Relaxed structures: SnSi5Ge6

In SnSi5Ge6, every Sn atom was replaced by Zr or Pb. Each began in the structure of SnSi5Ge6, and the atoms and the lattice relaxed within its symmetry.

SnSi5Ge6 (P3m1), relaxed in r2SCAN (VASP):
{"group": "P3m1", "cell": {"a": 3.967, "c": 19.741}, "sites": [["Ge", "1a", 0, 0, 0.1604], ["Ge", "1a", 0, 0, 0.5103], ["Ge", "1a", 0, 0, 0.8351], ["Ge", "1b", "1/3", "2/3", 0.3214], ["Ge", "1b", "1/3", "2/3", 0.6725], ["Ge", "1b", "1/3", "2/3", 0.9978], ["Si", "1a", 0, 0, 0.0379], ["Si", "1a", 0, 0, 0.7126], ["Si", "1b", "1/3", "2/3", 0.2004], ["Si", "1b", "1/3", "2/3", 0.5498], ["Si", "1b", "1/3", "2/3", 0.8752], ["Sn", "1a", 0, 0, 0.3764]]}

ZrSi5Ge6 (P3m1), unstable to distortion according to a learned potential, relaxed in r2SCAN (VASP):
{"group": "P3m1", "cell": {"a": 3.935, "c": 20.104}, "sites": [["Ge", "1a", 0, 0, 0.1568], ["Ge", "1a", 0, 0, 0.5137], ["Ge", "1a", 0, 0, 0.8359], ["Ge", "1b", "1/3", "2/3", 0.3144], ["Ge", "1b", "1/3", "2/3", 0.6757], ["Ge", "1b", "1/3", "2/3", 0.9962], ["Si", "1a", 0, 0, 0.0362], ["Si", "1a", 0, 0, 0.7157], ["Si", "1b", "1/3", "2/3", 0.1965], ["Si", "1b", "1/3", "2/3", 0.5552], ["Si", "1b", "1/3", "2/3", 0.876], ["Zr", "1a", 0, 0, 0.3777]]}

ZrSi5Ge6 (P3m1), unstable to distortion according to a learned potential, relaxed in PBEsol (VASP):
{"group": "P3m1", "cell": {"a": 3.92, "c": 20.092}, "sites": [["Ge", "1a", 0, 0, 0.1568], ["Ge", "1a", 0, 0, 0.5133], ["Ge", "1a", 0, 0, 0.8358], ["Ge", "1b", "1/3", "2/3", 0.3145], ["Ge", "1b", "1/3", "2/3", 0.6754], ["Ge", "1b", "1/3", "2/3", 0.9962], ["Si", "1a", 0, 0, 0.0362], ["Si", "1a", 0, 0, 0.7157], ["Si", "1b", "1/3", "2/3", 0.1965], ["Si", "1b", "1/3", "2/3", 0.5552], ["Si", "1b", "1/3", "2/3", 0.8761], ["Zr", "1a", 0, 0, 0.3782]]}

PbSi5Ge6 (P3m1), relaxed in PBEsol (VASP):
{"group": "P3m1", "cell": {"a": 3.968, "c": 19.915}, "sites": [["Ge", "1a", 0, 0, 0.1571], ["Ge", "1a", 0, 0, 0.5155], ["Ge", "1a", 0, 0, 0.8356], ["Ge", "1b", "1/3", "2/3", 0.316], ["Ge", "1b", "1/3", "2/3", 0.6752], ["Ge", "1b", "1/3", "2/3", 0.9964], ["Pb", "1a", 0, 0, 0.3792], ["Si", "1a", 0, 0, 0.0358], ["Si", "1a", 0, 0, 0.7143], ["Si", "1b", "1/3", "2/3", 0.1963], ["Si", "1b", "1/3", "2/3", 0.5538], ["Si", "1b", "1/3", "2/3", 0.8749]]}
